Relaxed structures from a DFT study of H on O's site in SiO2 (P3221)

They can include metastable forms and reference structures, such as a clean host or a free molecule. Learned potentials proposed many of the starting structures, and made any amorphous part.

A periodic cell (HO47Si24, charge +1), relaxed in r2SCAN:
72
Lattice="-4.9196 -8.521 0 -9.8392 0 0 0 0 -10.8317" pbc="T T T"
Si -8.56 -6.218 -10.82
O -11.952 -6.001 -10.206
O -9.513 -1.8 -10.227
O -4.614 -1.746 -10.223
O -7.09 -5.917 -10.139
O -7.051 -2.557 -9.668
O -2.136 -2.514 -9.692
O -9.508 -6.745 -9.627
O -4.565 -6.664 -9.621
Si -6.053 -6.533 -9.108
Si -8.525 -2.311 -9.052
Si -3.589 -2.224 -9.079
Si -10.986 -6.522 -9.012
O -11.533 -7.913 -8.414
O -9.056 -3.689 -8.397
O -4.146 -3.618 -8.425
O -6.554 -7.752 -8.232
H -5.922 -5.314 -7.962
O -8.465 -1.186 -7.892
O -3.492 -1.108 -7.916
O -10.949 -5.417 -7.832
Si -7.528 -0.046 -7.251
Si -7.551 -8.495 -7.161
Si -10.004 -4.262 -7.214
Si -5.001 -4.189 -7.215
O -13.399 -7.448 -6.583
O -8.523 -7.372 -6.55
O -6.051 -3.175 -6.582
O -10.93 -3.093 -6.596
O -4.18 -4.993 -6.124
O -6.576 -0.659 -6.097
O -9.065 -4.865 -6.04
O -1.697 -0.606 -6.018
Si -13.446 -6.343 -5.415
Si -8.558 -6.248 -5.38
Si -10.983 -1.996 -5.406
Si -6.08 -2.022 -5.406
O -11.995 -6.045 -4.793
O -7.065 -6.034 -4.801
O -9.514 -1.76 -4.79
O -4.593 -1.82 -4.822
O -4.615 -6.786 -4.243
O -9.535 -6.745 -4.198
O -7.069 -2.51 -4.235
O -2.135 -2.501 -4.234
Si -11.015 -6.529 -3.593
Si -6.08 -6.535 -3.613
Si -8.54 -2.275 -3.607
Si -3.603 -2.264 -3.61
O -11.554 -7.911 -2.961
O -6.614 -7.915 -2.981
O -9.069 -3.671 -2.993
O -4.134 -3.654 -2.991
O -10.969 -5.41 -2.429
O -6.003 -5.42 -2.443
O -8.489 -1.165 -2.432
O -3.567 -1.134 -2.448
Si -7.537 -8.518 -1.801
Si -10.02 -4.255 -1.826
Si -5.073 -4.256 -1.826
Si -7.563 -0.012 -1.792
O -10.952 -3.086 -1.224
O -6.009 -3.107 -1.193
O -13.415 -7.38 -1.137
O -8.421 -7.341 -1.133
O -4.134 -4.851 -0.643
O -9.099 -4.848 -0.629
O -6.637 -0.62 -0.615
O -1.681 -0.597 -0.618
Si -13.405 -6.217 -0.023
Si -10.979 -2.002 -0.033
Si -6.083 -2.006 -0.014

A periodic cell (HO47Si24, charge -1), relaxed in r2SCAN:
72
Lattice="-4.9196 -8.521 0 -9.8392 0 0 0 0 -10.8317" pbc="T T T"
Si -8.417 -6.206 -10.773
Si -11.037 -2.13 -10.805
O -11.891 -6.119 -10.273
O -4.61 -1.729 -10.173
O -6.991 -5.839 -10.134
O -9.587 -1.882 -10.146
O -4.561 -6.771 -9.743
O -2.214 -2.706 -9.699
O -7.091 -2.527 -9.723
O -9.428 -6.724 -9.615
Si -10.924 -6.532 -9.043
Si -8.514 -2.293 -9.012
Si -3.639 -2.327 -8.997
Si -5.882 -6.202 -8.935
O -11.435 -7.909 -8.374
O -4.275 -3.646 -8.379
O -8.97 -3.666 -8.297
O -6.501 -7.577 -8.248
O -3.345 -1.084 -7.984
O -10.931 -5.373 -7.912
O -8.43 -1.119 -7.908
Si -7.447 -8.416 -7.263
Si -5.428 -4.409 -7.314
Si -12.439 -8.487 -7.239
Si -10.005 -4.259 -7.202
O -5.962 -2.873 -6.782
O -13.395 -7.325 -6.678
H -6.694 -4.992 -6.686
O -8.492 -7.391 -6.566
O -10.94 -3.078 -6.621
O -4.331 -4.906 -6.139
O -1.614 -0.548 -6.084
O -9.18 -4.905 -5.973
O -6.676 -0.527 -5.983
Si -3.727 -6.231 -5.498
Si -6.091 -1.96 -5.49
Si -1.159 -1.956 -5.454
Si -8.61 -6.3 -5.385
O -12.136 -5.97 -4.769
O -9.537 -1.792 -4.795
O -4.666 -1.697 -4.763
O -7.24 -6.108 -4.571
O -4.705 -6.848 -4.356
O -9.682 -6.854 -4.314
O -7.082 -2.563 -4.336
O -2.183 -2.422 -4.296
Si -11.109 -6.547 -3.661
Si -8.525 -2.336 -3.659
Si -6.083 -6.592 -3.57
Si -3.64 -2.206 -3.637
O -11.609 -7.946 -3.037
O -9.067 -3.72 -3.023
O -4.117 -3.615 -3.01
O -6.49 -7.985 -2.863
O -10.946 -5.465 -2.465
O -8.457 -1.253 -2.455
O -5.907 -5.453 -2.436
O -3.559 -1.109 -2.443
Si -9.991 -4.325 -1.838
Si -4.988 -4.282 -1.825
Si -7.552 -0.069 -1.841
Si -2.578 -0.036 -1.736
O -13.389 -7.433 -1.203
O -10.922 -3.17 -1.207
O -5.932 -3.162 -1.153
O -8.339 -7.347 -1.093
O -9.048 -4.897 -0.659
O -3.988 -4.889 -0.713
O -6.579 -0.659 -0.693
O -1.727 -0.728 -0.559
Si -13.381 -6.295 -0.047
Si -6.041 -2.022 -0.009

A periodic cell (HO47Si24, atomic moments summing to 0.6 μB), relaxed in r2SCAN:
72
Lattice="-4.9196 -8.521 0 -9.8392 0 0 0 0 -10.8317" pbc="T T T"
Si -6.087 -1.994 -10.83
Si -1.161 -1.988 -10.814
O -7.064 -6.149 -10.315
O -12.013 -5.997 -10.192
O -4.619 -1.788 -10.198
O -9.549 -1.743 -10.156
O -9.55 -6.769 -9.697
O -4.612 -6.842 -9.705
O -7.081 -2.481 -9.654
O -2.168 -2.517 -9.663
Si -6.112 -6.661 -9.097
Si -11.003 -6.515 -9.041
Si -3.635 -2.306 -9.024
Si -8.533 -2.234 -8.999
O -6.607 -8.087 -8.477
O -11.53 -7.89 -8.385
O -4.158 -3.693 -8.384
O -9.031 -3.632 -8.366
O -10.907 -5.403 -7.872
H -5.925 -5.44 -7.874
O -3.595 -1.209 -7.831
O -8.461 -1.125 -7.821
Si -2.624 -0.062 -7.252
Si -12.474 -8.463 -7.203
Si -9.977 -4.264 -7.218
Si -5.075 -4.207 -7.132
O -8.421 -7.363 -6.656
O -13.416 -7.29 -6.61
O -10.918 -3.127 -6.574
O -5.953 -2.961 -6.575
O -9.038 -4.892 -6.059
O -1.703 -0.635 -6.054
O -4.098 -4.786 -5.956
O -6.633 -0.501 -5.993
Si -8.505 -6.286 -5.45
Si -3.598 -6.217 -5.393
Si -1.164 -2.011 -5.409
Si -6.067 -1.883 -5.379
O -7.035 -6.059 -4.824
O -11.955 -6.048 -4.787
O -9.547 -1.75 -4.768
O -4.61 -1.663 -4.723
O -9.495 -6.795 -4.279
O -2.169 -2.531 -4.255
O -4.587 -6.752 -4.228
O -7.067 -2.446 -4.24
Si -10.949 -6.541 -3.622
Si -6.065 -6.536 -3.616
Si -3.62 -2.273 -3.6
Si -8.533 -2.233 -3.605
O -11.464 -7.922 -2.968
O -6.604 -7.916 -2.974
O -4.184 -3.655 -2.989
O -9.04 -3.623 -2.967
O -10.894 -5.401 -2.475
O -6.044 -5.408 -2.458
O -3.511 -1.208 -2.396
O -8.475 -1.112 -2.442
Si -12.433 -8.502 -1.812
Si -5.114 -4.26 -1.81
Si -9.981 -4.247 -1.812
Si -2.617 -0.013 -1.803
O -8.542 -7.41 -1.228
O -13.353 -7.322 -1.221
O -10.909 -3.099 -1.159
O -6.045 -3.103 -1.177
O -9.054 -4.885 -0.651
O -4.191 -4.87 -0.629
O -6.611 -0.601 -0.622
O -1.683 -0.596 -0.617
Si -8.563 -6.298 -0.055
Si -3.627 -6.253 -0.014

A periodic cell (HO47Si24, atomic moments summing to 0.6 μB), relaxed in r2SCAN:
72
Lattice="-4.9196 -8.521 0 -9.8392 0 0 0 0 -10.8317" pbc="T T T"
Si -10.987 -2.023 -10.803
O -7.051 -6.199 -10.272
O -12.004 -5.997 -10.201
O -4.604 -1.82 -10.216
O -9.546 -1.75 -10.134
O -4.576 -6.931 -9.745
O -9.548 -6.789 -9.701
O -2.163 -2.559 -9.663
O -7.07 -2.462 -9.647
Si -6.053 -6.744 -9.118
Si -10.996 -6.514 -9.047
Si -3.634 -2.339 -9.03
Si -8.519 -2.229 -8.984
O -6.565 -8.133 -8.455
O -11.533 -7.882 -8.387
O -4.172 -3.724 -8.392
O -9.008 -3.632 -8.358
H -5.971 -5.666 -8.022
O -10.892 -5.395 -7.887
O -3.593 -1.225 -7.851
O -8.452 -1.12 -7.805
Si -2.625 -0.086 -7.25
Si -12.473 -8.443 -7.198
Si -9.962 -4.264 -7.22
Si -5.117 -4.179 -7.128
O -8.415 -7.366 -6.686
O -13.424 -7.268 -6.619
O -10.906 -3.13 -6.575
O -5.917 -2.865 -6.605
O -9.03 -4.898 -6.06
O -4.132 -4.774 -5.955
O -1.744 -0.66 -6.024
O -6.63 -0.449 -5.973
Si -8.508 -6.302 -5.465
Si -3.616 -6.2 -5.393
Si -1.186 -2.036 -5.394
Si -6.068 -1.842 -5.374
O -7.05 -6.096 -4.811
O -11.977 -6.025 -4.774
O -9.583 -1.755 -4.734
O -4.625 -1.643 -4.684
O -9.515 -6.82 -4.316
O -2.196 -2.588 -4.261
O -7.088 -2.448 -4.276
O -4.595 -6.76 -4.229
Si -10.955 -6.554 -3.638
Si -6.073 -6.567 -3.61
Si -8.539 -2.252 -3.606
Si -3.634 -2.301 -3.589
O -6.59 -7.956 -2.967
O -11.458 -7.95 -3.004
O -9.024 -3.651 -2.972
O -4.214 -3.681 -2.987
O -10.863 -5.44 -2.464
O -6.069 -5.441 -2.448
O -3.492 -1.252 -2.377
O -8.457 -1.143 -2.434
Si -9.95 -4.282 -1.808
Si -5.137 -4.29 -1.805
Si -2.6 -0.051 -1.793
Si -7.491 -0.002 -1.832
O -13.318 -7.329 -1.252
O -8.52 -7.444 -1.215
O -6.065 -3.135 -1.166
O -10.874 -3.136 -1.145
O -9.007 -4.913 -0.654
O -4.208 -4.903 -0.629
O -6.58 -0.612 -0.643
O -1.666 -0.629 -0.605
Si -13.447 -6.279 -0.034
Si -8.54 -6.329 -0.044
Si -6.079 -2.007 -0.004

A periodic cell (HO47Si24, atomic moments summing to 0.6 μB), relaxed in r2SCAN:
72
Lattice="-4.9196 -8.521 0 -9.8392 0 0 0 0 -10.8317" pbc="T T T"
Si -6.092 -2.005 -10.817
O -7.053 -6.18 -10.294
O -12.007 -6.049 -10.225
O -9.538 -1.777 -10.156
O -4.626 -1.766 -10.19
O -4.602 -6.873 -9.687
O -9.544 -6.794 -9.68
O -2.174 -2.53 -9.697
O -7.072 -2.509 -9.635
Si -6.107 -6.722 -9.079
Si -11.008 -6.542 -9.054
Si -8.53 -2.265 -8.991
Si -3.63 -2.315 -9.04
O -6.605 -8.169 -8.499
O -11.535 -7.914 -8.39
O -9.036 -3.658 -8.356
O -4.156 -3.712 -8.422
O -10.942 -5.41 -7.903
O -3.581 -1.258 -7.812
O -8.463 -1.151 -7.816
H -5.923 -5.302 -7.678
Si -12.473 -8.487 -7.205
Si -10 -4.294 -7.227
Si -2.609 -0.103 -7.245
Si -5.038 -4.187 -7.14
O -8.403 -7.401 -6.653
O -13.414 -7.315 -6.605
O -10.942 -3.158 -6.581
O -5.919 -2.957 -6.576
O -9.083 -4.941 -6.066
O -4.065 -4.795 -5.985
O -1.681 -0.661 -6.045
O -6.619 -0.514 -5.997
Si -8.519 -6.321 -5.451
Si -3.597 -6.229 -5.399
Si -10.998 -2.049 -5.409
Si -6.049 -1.89 -5.375
O -11.965 -6.067 -4.769
O -7.065 -6.054 -4.806
O -9.535 -1.813 -4.778
O -4.597 -1.67 -4.713
O -9.509 -6.856 -4.29
O -4.609 -6.743 -4.245
O -2.164 -2.557 -4.25
O -7.051 -2.466 -4.245
Si -10.951 -6.576 -3.618
Si -6.079 -6.535 -3.615
Si -8.52 -2.275 -3.609
Si -3.612 -2.292 -3.591
O -11.474 -7.951 -2.959
O -6.611 -7.921 -2.983
O -9.003 -3.669 -2.962
O -4.182 -3.672 -2.982
O -10.866 -5.438 -2.472
O -6.058 -5.411 -2.454
O -8.483 -1.145 -2.455
O -3.496 -1.23 -2.388
Si -9.957 -4.283 -1.81
Si -5.114 -4.276 -1.802
Si -7.537 -0.01 -1.812
Si -2.601 -0.031 -1.802
O -13.391 -7.358 -1.227
O -8.53 -7.442 -1.205
O -10.885 -3.126 -1.173
O -6.035 -3.118 -1.159
O -9.041 -4.912 -0.636
O -4.194 -4.902 -0.627
O -6.646 -0.626 -0.612
O -1.638 -0.611 -0.638
Si -8.551 -6.325 -0.035
Si -3.638 -6.289 -0.016
Si -10.983 -2.011 0

A periodic cell (HO107Si54, charge +1), relaxed in r2SCAN:
162
Lattice="7.3794 -4.2605 -10.8317 0 8.521 -10.8317 7.3794 4.2605 10.8317" pbc="T T T"
O 8.75 5.353 -17.407
O 5.693 3.651 -16.85
Si 6.232 2.256 -16.233
O 7.697 2.501 -15.608
O 7.677 6 -15.074
Si 8.699 1.997 -14.444
Si 6.214 6.247 -14.437
Si 11.147 6.269 -14.432
O 8.166 0.611 -13.812
O 5.68 4.866 -13.806
O 10.62 4.884 -13.801
O 8.759 3.111 -13.273
O 6.284 7.369 -13.278
O 11.207 7.391 -13.265
Si 7.227 0.009 -12.648
Si 4.741 4.258 -12.637
Si 9.689 4.263 -12.634
O 6.287 1.15 -12.009
O 3.816 5.416 -12.007
O 8.754 5.408 -11.993
O 8.166 -0.587 -11.466
O 5.67 3.646 -11.462
O 10.627 3.65 -11.467
O 3.228 7.909 -11.451
O 8.159 7.906 -11.468
O 13.086 7.921 -11.444
Si 6.213 2.265 -10.841
Si 3.766 6.521 -10.828
Si 8.689 6.525 -10.827
O 7.68 2.51 -10.211
O 5.23 6.755 -10.195
O 10.153 6.771 -10.193
O 5.237 1.73 -9.664
O 10.153 1.758 -9.677
O 2.773 6.001 -9.663
O 7.694 6.021 -9.658
O 12.618 6.025 -9.661
O 7.724 -2.413 -9.623
Si 6.24 -2.286 -9.101
Si 8.698 2.031 -9.062
Si 3.766 1.977 -9.036
Si 1.311 6.236 -9.032
Si 6.229 6.255 -9.025
Si 11.156 6.27 -9.031
O 8.148 0.62 -8.431
O 5.706 4.864 -8.393
O 10.625 4.899 -8.372
O 3.236 9.133 -8.398
O 8.161 9.128 -8.381
O 13.127 9.281 -8.23
H 6.368 -1.057 -7.955
O 3.834 3.096 -7.873
O 8.757 3.111 -7.868
O 1.379 7.353 -7.865
O 6.287 7.368 -7.854
O 11.254 7.425 -7.898
Si 7.294 0.067 -7.214
Si 4.767 4.245 -7.235
Si 9.687 4.268 -7.217
Si 2.326 8.487 -7.229
Si 7.22 8.518 -7.213
Si 12.128 8.541 -7.154
O 6.253 1.087 -6.585
O 11.199 1.143 -6.581
O 3.839 5.386 -6.579
O 8.742 5.405 -6.58
O 13.67 5.42 -6.587
O 6.29 9.673 -6.577
O 11.168 9.671 -6.54
O 8.117 -0.723 -6.122
O 5.704 3.606 -6.077
O 10.611 3.64 -6.051
O 3.267 7.89 -6.065
O 3.245 -0.604 -6.044
O 0.774 3.655 -6.046
O 8.156 7.906 -6.045
Si 8.692 -2.07 -5.404
Si 3.744 -1.983 -5.377
Si 6.204 2.238 -5.406
Si 1.305 2.272 -5.414
Si 11.147 2.26 -5.413
Si 3.785 6.507 -5.416
Si 8.687 6.522 -5.411
O 5.235 -1.765 -4.795
O 10.136 -1.759 -4.773
O 7.683 2.438 -4.805
O 2.768 2.5 -4.773
O 12.607 2.496 -4.771
O 5.247 6.742 -4.78
O 10.159 6.758 -4.792
O 5.211 1.731 -4.245
O 10.146 1.749 -4.249
O 2.781 6.019 -4.248
O 7.703 6.012 -4.233
O 12.612 6.01 -4.236
O 5.225 10.295 -4.241
O 10.145 10.311 -4.196
Si 3.751 1.987 -3.599
Si 8.684 1.978 -3.613
Si 13.61 1.995 -3.607
Si 6.237 6.244 -3.603
Si 11.143 6.251 -3.613
Si 8.667 10.527 -3.582
O 3.214 0.61 -2.957
O 8.158 0.594 -2.978
O 13.088 0.613 -2.961
O 5.709 4.854 -2.975
O 10.605 4.867 -2.981
O 8.15 9.134 -2.962
O 8.735 3.105 -2.455
O 3.831 3.102 -2.432
O 13.677 3.105 -2.43
O 6.287 7.361 -2.435
O 11.193 7.365 -2.442
O 8.714 11.642 -2.411
Si 2.288 -0.004 -1.782
Si 7.221 -0.007 -1.803
Si 12.156 0.005 -1.793
Si 4.772 4.252 -1.803
Si 9.659 4.265 -1.818
Si 7.216 8.514 -1.797
O 6.293 1.148 -1.17
O 3.838 5.405 -1.173
O 8.725 5.411 -1.178
O 6.279 9.67 -1.17
O 1.36 1.153 -1.131
O 11.252 1.171 -1.134
O 5.702 3.642 -0.63
O 10.595 3.664 -0.636
O 8.149 7.909 -0.624
Si 1.353 2.307 -0.011
Si 6.236 2.26 0.003
Si 11.115 2.292 0.011
Si 3.783 6.525 -0.011
Si 8.677 6.519 0.001
Si 6.234 10.78 -0.001
O 2.796 2.524 0.646
O 7.701 2.495 0.637
O 10.151 6.734 0.625
O 5.237 6.757 0.639
O 7.694 11.024 0.637
O 12.586 2.579 0.693
O 5.245 1.754 1.179
O 10.157 1.771 1.194
O 7.693 6.014 1.18
Si 3.787 1.994 1.817
Si 8.68 1.994 1.821
Si 6.229 6.253 1.814
O 10.636 4.85 2.447
O 5.696 4.87 2.448
O 8.151 9.119 2.435
O 3.83 3.105 2.989
O 8.746 3.11 2.989
O 6.28 7.37 2.983
Si 4.766 4.26 3.619
Si 9.68 4.263 3.617
Si 7.218 8.52 3.613
O 8.755 5.42 4.245
O 5.7 3.654 4.789
Si 6.228 2.269 5.422
O 7.689 2.504 6.064
O 7.692 6.021 6.588

A periodic cell (HO107Si54, charge -1), relaxed in r2SCAN:
162
Lattice="7.3794 -4.2605 -10.8317 0 8.521 -10.8317 7.3794 4.2605 10.8317" pbc="T T T"
O 5.853 5.212 -19.031
O 8.774 5.41 -17.411
O 5.73 3.711 -16.871
Si 6.231 2.314 -16.259
O 7.698 2.528 -15.626
O 7.632 5.988 -15.111
Si 8.684 2.028 -14.451
Si 6.224 6.23 -14.378
Si 11.065 6.333 -14.43
O 8.151 0.642 -13.828
O 10.584 4.941 -13.765
O 5.765 4.826 -13.726
O 8.734 3.142 -13.283
O 11.18 7.451 -13.26
O 6.359 7.333 -13.201
Si 7.259 0.018 -12.632
Si 4.779 4.238 -12.595
Si 9.67 4.271 -12.613
O 6.335 1.156 -11.965
O 3.848 5.409 -11.99
O 8.751 5.412 -11.94
O 8.251 -0.594 -11.52
O 10.599 3.599 -11.477
O 3.28 7.913 -11.479
O 13.092 7.877 -11.46
O 5.664 3.623 -11.397
O 8.226 7.938 -11.439
Si 6.236 2.249 -10.775
Si 11.104 2.213 -10.816
Si 3.795 6.531 -10.829
Si 8.724 6.547 -10.791
O 5.253 6.763 -10.182
O 10.191 6.776 -10.169
O 7.677 2.534 -10.13
O 7.735 -2.54 -9.776
O 10.105 1.7 -9.663
O 2.796 6.028 -9.662
O 12.644 5.985 -9.655
O 5.212 1.711 -9.649
O 7.72 6.069 -9.621
Si 8.648 1.926 -8.965
Si 3.782 1.995 -8.973
Si 1.337 6.26 -9.017
Si 6.249 6.285 -9.001
Si 11.212 6.328 -8.997
Si 6.45 -1.942 -8.924
O 8.071 0.559 -8.396
O 3.27 9.146 -8.39
O 8.194 9.168 -8.353
O 5.735 4.907 -8.349
O 10.66 4.993 -8.286
O 11.375 7.547 -7.958
O 8.831 3.109 -7.859
O 1.406 7.381 -7.858
O 6.295 7.424 -7.856
O 3.868 3.145 -7.842
Si 6.906 -0.168 -7.319
Si 4.787 4.298 -7.187
Si 9.703 4.277 -7.197
Si 2.329 8.541 -7.22
Si 7.24 8.553 -7.2
Si 12.248 8.69 -7.212
O 6.406 1.391 -6.796
H 5.629 -0.711 -6.691
O 11.204 1.176 -6.574
O 8.73 5.397 -6.55
O 3.823 5.453 -6.595
O 13.676 5.455 -6.597
O 6.3 9.691 -6.552
O 11.204 9.717 -6.535
O 8.005 -0.662 -6.141
O 0.759 3.677 -6.022
O 5.684 3.742 -5.968
O 10.64 3.678 -6.018
O 3.268 7.941 -6.045
O 8.16 7.909 -6.038
O 3.127 -0.598 -5.937
Si 8.604 -1.961 -5.45
Si 6.265 2.294 -5.498
Si 1.3 2.29 -5.396
Si 11.145 2.281 -5.395
Si 8.682 6.524 -5.395
Si 3.775 6.551 -5.411
Si 3.723 -1.979 -5.349
O 2.77 2.501 -4.773
O 12.61 2.499 -4.752
O 5.235 6.766 -4.759
O 10.144 6.76 -4.76
O 10.041 -1.682 -4.74
O 7.681 2.541 -4.743
O 5.113 -1.771 -4.58
O 5.248 1.708 -4.36
O 12.613 6.058 -4.261
O 10.07 10.218 -4.251
O 5.131 10.324 -4.266
O 10.147 1.773 -4.232
O 7.691 6.034 -4.217
O 2.773 6.053 -4.244
Si 3.82 1.954 -3.664
Si 8.682 2.015 -3.599
Si 13.613 2.011 -3.582
Si 6.224 6.246 -3.591
Si 11.156 6.264 -3.603
Si 8.645 10.504 -3.581
O 3.299 0.561 -3.025
O 8.166 0.628 -2.956
O 5.704 4.861 -2.962
O 10.65 4.875 -2.957
O 8.124 9.112 -2.958
O 13.1 0.627 -2.936
O 3.902 3.049 -2.469
O 8.783 3.115 -2.413
O 13.683 3.136 -2.424
O 6.277 7.342 -2.403
O 11.215 7.371 -2.426
O 8.774 11.617 -2.416
Si 2.359 -0.007 -1.837
Si 7.266 -0.002 -1.774
Si 12.161 0.029 -1.762
Si 4.781 4.223 -1.8
Si 9.723 4.261 -1.778
Si 7.215 8.493 -1.779
O 1.458 1.183 -1.247
O 3.83 5.354 -1.154
O 6.288 9.647 -1.153
O 6.312 1.13 -1.132
O 11.312 1.205 -1.067
O 8.78 5.412 -1.149
O 5.73 3.632 -0.631
O 10.658 3.68 -0.6
O 8.17 7.9 -0.617
Si 1.374 2.27 -0.048
Si 6.267 2.26 0.023
Si 8.693 6.515 0.027
Si 6.251 10.765 0.011
Si 11.249 2.339 0.094
O 2.845 2.492 0.592
O 7.739 2.497 0.638
O 7.715 10.999 0.641
O 12.678 2.657 0.747
O 5.183 6.75 0.66
O 10.134 6.746 0.706
O 5.283 1.779 1.213
O 10.21 1.821 1.231
O 7.659 6.018 1.163
Si 3.796 2.01 1.803
Si 8.729 2.026 1.829
Si 6.207 6.275 1.813
O 5.699 4.895 2.468
O 10.643 4.887 2.537
O 8.193 9.141 2.467
O 3.829 3.13 2.969
O 8.734 3.153 2.988
O 6.295 7.407 2.967
Si 4.747 4.283 3.619
Si 7.227 8.549 3.621
Si 9.661 4.282 3.669
O 8.714 5.451 4.252
O 5.682 3.672 4.787
Si 6.181 2.288 5.442
O 7.616 2.525 6.131
O 7.694 6.039 6.608

A periodic cell (HO107Si54, atomic moments summing to 0.6 μB), relaxed in r2SCAN:
162
Lattice="7.3794 -4.2605 -10.8317 0 8.521 -10.8317 7.3794 4.2605 10.8317" pbc="T T T"
O 8.738 5.469 -17.433
O 5.686 3.626 -16.886
Si 6.224 2.25 -16.24
O 7.683 2.491 -15.6
O 7.704 6.042 -15.08
Si 6.235 6.262 -14.455
Si 8.681 1.988 -14.431
Si 11.173 6.215 -14.449
O 8.162 0.605 -13.785
O 10.63 4.837 -13.814
O 5.711 4.883 -13.805
O 8.741 3.106 -13.266
O 11.227 7.325 -13.28
O 6.28 7.39 -13.299
Si 7.213 -0.009 -12.627
Si 4.771 4.269 -12.639
Si 9.684 4.254 -12.639
O 6.281 1.145 -11.992
O 3.831 5.413 -12
O 8.75 5.413 -12.02
O 5.705 3.651 -11.473
O 10.615 3.657 -11.46
O 3.243 7.917 -11.481
O 8.149 7.91 -11.488
O 13.063 7.914 -11.475
O 8.125 -0.637 -11.45
Si 6.23 2.268 -10.829
Si 11.149 2.274 -10.827
Si 3.762 6.535 -10.836
Si 8.677 6.526 -10.849
Si 13.592 6.532 -10.831
O 7.698 2.493 -10.2
O 5.226 6.771 -10.203
O 10.135 6.757 -10.201
O 7.692 -2.616 -9.701
O 5.236 1.78 -9.65
O 10.156 1.763 -9.659
O 2.759 6.048 -9.665
O 7.68 6.02 -9.681
O 12.587 6.013 -9.673
Si 6.186 -2.451 -9.099
Si 3.78 2.021 -9.004
Si 8.691 1.991 -9.027
Si 11.121 6.224 -9.036
Si 1.298 6.279 -9.019
Si 6.223 6.264 -9.037
O 13.055 8.89 -8.511
O 8.177 0.606 -8.379
O 10.6 4.826 -8.422
O 5.689 4.886 -8.392
O 3.237 9.14 -8.381
O 8.168 9.137 -8.399
O 1.354 7.399 -7.852
O 6.293 7.378 -7.87
O 3.847 3.125 -7.824
O 8.737 3.098 -7.849
O 11.147 7.293 -7.817
H 6.388 -0.969 -7.657
Si 12.133 8.44 -7.253
Si 9.677 4.249 -7.227
Si 4.754 4.307 -7.208
Si 7.233 8.521 -7.233
Si 2.283 8.554 -7.215
Si 7.278 0.103 -7.126
O 11.266 9.667 -6.657
O 11.209 1.143 -6.574
O 6.378 1.314 -6.557
O 8.751 5.406 -6.591
O 13.667 5.397 -6.575
O 3.803 5.462 -6.605
O 6.296 9.669 -6.6
O 3.252 -0.641 -6.073
O 0.786 3.639 -6.057
O 10.619 3.648 -6.059
O 8.168 7.909 -6.067
O 8.236 -0.525 -5.974
O 5.686 3.763 -6
O 3.201 7.945 -6.029
Si 3.786 -2.032 -5.456
Si 8.711 -1.961 -5.403
Si 1.311 2.258 -5.414
Si 11.146 2.268 -5.415
Si 6.251 2.393 -5.367
Si 8.685 6.523 -5.424
Si 3.745 6.555 -5.413
O 5.242 -1.782 -4.809
O 10.186 -1.788 -4.784
O 2.772 2.502 -4.779
O 12.612 2.5 -4.786
O 5.21 6.785 -4.777
O 10.143 6.753 -4.776
O 7.706 2.618 -4.719
O 7.674 6.03 -4.263
O 10.162 10.23 -4.3
O 5.249 1.822 -4.236
O 10.147 1.778 -4.24
O 2.762 6.023 -4.245
O 12.606 6.012 -4.239
O 5.259 10.251 -4.249
Si 3.777 2.017 -3.61
Si 8.696 2.03 -3.585
Si 13.603 1.993 -3.614
Si 6.216 6.272 -3.618
Si 11.144 6.26 -3.607
Si 8.712 10.498 -3.639
O 3.281 0.613 -2.993
O 8.148 0.638 -2.982
O 13.065 0.609 -2.981
O 5.691 4.888 -2.977
O 10.623 4.879 -2.962
O 8.172 9.131 -2.977
O 8.795 11.626 -2.484
O 3.816 3.128 -2.437
O 8.767 3.114 -2.391
O 13.66 3.111 -2.45
O 6.295 7.382 -2.444
O 11.213 7.386 -2.449
Si 2.33 0.003 -1.836
Si 7.214 0.013 -1.819
Si 12.126 -0.017 -1.823
Si 4.758 4.275 -1.807
Si 9.704 4.272 -1.782
Si 7.232 8.529 -1.806
O 11.128 1.106 -1.231
O 1.389 1.157 -1.221
O 6.278 1.156 -1.175
O 3.828 5.425 -1.169
O 6.299 9.681 -1.173
O 8.778 5.424 -1.144
O 10.648 3.642 -0.632
O 5.695 3.658 -0.642
O 8.164 7.92 -0.632
Si 11.129 2.217 -0.054
Si 1.295 2.231 -0.014
Si 6.218 2.271 -0.007
Si 8.698 6.544 0.017
O 12.634 2.348 0.505
O 2.75 2.491 0.635
O 7.682 2.501 0.628
O 5.234 6.764 0.638
O 7.671 11.029 0.646
O 10.153 6.787 0.668
O 10.146 1.748 1.142
O 5.219 1.768 1.159
O 7.694 6.029 1.175
Si 3.757 2 1.8
Si 8.689 1.997 1.787
Si 6.23 6.26 1.807
O 5.704 4.878 2.45
O 10.643 4.89 2.458
O 8.165 9.151 2.454
O 8.762 3.122 2.946
O 3.827 3.121 2.964
O 6.294 7.378 2.972
Si 4.765 4.259 3.613
Si 9.696 4.258 3.605
Si 7.231 8.521 3.612
O 8.759 5.395 4.257
O 5.697 3.637 4.78
Si 6.239 2.254 5.408
O 7.707 2.488 6.033
O 7.688 6.016 6.584
